Crystal record: Ni2In3Bi (Fmm2)

This crystal was derived from Ag2In3Bi (Fmm2; itself made from AgIn2 by substitution) by replacing Ag by Ni.

Method
The geometry is from PBEsol (420 eV cutoff) under symmetry constraints. Values from the hybrid HSE06, the machine-learned potential PET-OMat-S and r2SCAN follow a separate relaxation.

Computing times, on virtual CPUs of a shared AMD EPYC server
Method | k-points | One run
PBEsol | 8×8×8 | 58 s on 1 CPU
r2SCAN | 8×8×8 | 40 s on 1 CPU
HSE06 | 7×7×7 | 74 s on 6 CPUs
PET-OMat-S | n/a | under 1 s on 1 CPU
PBEsol+DMFT (w2dynamics) | 8×8×8 | not given
One run is the wall time to compute the 6-atom cell from scratch, at fixed geometry with those k-points, plus any analysis of its bands, orbitals and charges, which differs between methods. DMFT's k-points and times are for primitive cells, which can have fewer atoms, and one run covers its bands and all the iterations of its loop.

PBEsol: This metal's shear constants change too much with the k-mesh or smearing to give. The properties listed below are for a state with no moment on Ni. HSE06 tends to make a metal's bands too wide and its moments too large, so a GGA is often nearer to measurement. The density of states is a broadened average over interpolated bands, and can be 20% or more from the value at the Fermi level itself.

Properties
Property | PBEsol | HSE06 | PET-OMat-S | r2SCAN
Formation energy (eV/atom) | −0.095 | −0.114 | −0.062 | −0.050
Volume per atom (Å³) | 18.84 | 19.24 | 19.80 | 19.24
Bulk modulus (GPa) | 93 | 85 | 72 | 88
Density of states at E_F (states/eV per atom) | 0.49 | 0.36 | n/a | 0.48
Highest phonon at Γ (cm⁻¹) | 186 | 178 | 169 | 180

It has no band gap in PBEsol. It has none in HSE06 either. Dynamical mean-field theory (PBEsol+DMFT in w2dynamics; U = 8.5 eV and J = 0.93 eV on Ni d) describes the paramagnet at 600 K. Such results depend on U and J. The paramagnet is a Fermi liquid. It has a mass enhancement of 1.2 and no large unscreened d moment.

Stability
At 0 K, PBEsol finds no imaginary vibration at the zone centre.

Structure
The crystal is orthorhombic (Fmm2). Its primitive cell in extended XYZ format, in Å:
6
Lattice="0 4.5252 4.6074 2.7106 0 4.6074 2.7106 4.5252 0" pbc="T T T"
Ni 4.066 6.788 6.859
Ni 1.355 2.263 2.252
In 2.711 6.053 4.603
In 2.711 4.525 1.592
In 2.711 2.998 4.603
Bi 2.711 4.525 7.735